AgSn5 (Cmmm)

The starting structure is a calculated one from the Alexandria database (agm001192919).

Structure relaxed by r2SCAN in the program VASP. Relaxed separately: PBEsol (Quantum ESPRESSO).

Computing times, on virtual CPUs of a shared Intel Xeon server
Method | k-points | One run
r2SCAN (VASP) | 8×8×9 | not given
PBEsol (Quantum ESPRESSO) | 8×8×9 | 4.3 min on 16 CPUs
One run is the wall time to compute the 6-atom cell from scratch, at fixed geometry with those k-points, plus any analysis of its bands, orbitals and charges, which differs between methods.

The density of states is a broadened average over interpolated bands, and can be 20% or more from the value at the Fermi level itself.

Formation energy (eV/atom): r2SCAN gives 0.240, PBEsol gives 0.034
Volume per atom (Å³): r2SCAN gives 25.63, PBEsol gives 24.60
Density of states at E_F (states/eV per atom): r2SCAN gives 0.47, PBEsol gives 0.49

It has no band gap in r2SCAN, and the states at the Fermi level are mainly Sn p. With 10×10×12 k-points in place of 8×8×9, r2SCAN gives a density of states at E_F of 0.51 states/eV per atom. The machine-learned potential PET-OMAD-S has no result, as it relaxes the parent to another structure.

In r2SCAN it is unstable against its elements.

The crystal is orthorhombic (Cmmm). Its primitive cell in extended XYZ format, in Å:
6
Lattice="2.5385 -7.2102 0 2.5385 7.2102 0 0 0 4.2005" pbc="T T T"
Ag 0 0 0
Sn 2.539 0 2.1
Sn 2.539 -2.426 0
Sn 2.539 2.426 0
Sn 2.539 -5.033 2.1
Sn 2.539 5.033 2.1